Ag9In2Ga (P2/m)

Ag9In2Ga was built from Ag9In2Sn (Cmmm; itself made from Ag3In by substitution) by replacing Sn by Ga.

The DFT code relaxed the cell in PBEsol, with the DFT code's soft PAW datasets, plane waves to 420 eV, Gaussian smearing of 0.1 eV.

Computing times, on virtual CPUs of a shared Intel Xeon (Granite Rapids) server
Method | k-points | One run
PBEsol | 6×8×4 | 3.1 min on 2 CPUs
One run is the wall time to compute the 12-atom cell from scratch, at fixed geometry with those k-points, plus any analysis of its bands, orbitals and charges, which differs between methods.

The density of states is a broadened average over interpolated bands, and can be 20% or more from the value at the Fermi level itself.

{"space_group": "P2/m (No. 10)", "abc_angstrom": [5.792, 4.152, 9.063], "angles": [90, 107.78, 90], "sites": [["Ag", "2n", 0.3315, 0.5, 0.1632], ["Ag", "2m", 0.1641, 0, 0.3253], ["Ag", "1h", 0.5, 0.5, 0.5], ["Ag", "1f", 0, 0.5, 0.5], ["Ag", "2n", 0.8373, 0.5, 0.1616], ["Ag", "1d", 0.5, 0, 0], ["In", "2m", 0.3311, 0, 0.6658], ["Ga", "1a", 0, 0, 0]]}

Property | PBEsol
Formation energy (eV/atom) | −0.045
Volume per atom (Å³) | 17.30
Density of states within 0.4 eV of E_F (states/eV per atom) | 0.31

It has no band gap in PBEsol.

The machine-learned potential MACE-MPA-0 relaxes the crystal into a higher symmetry, or very nearly so.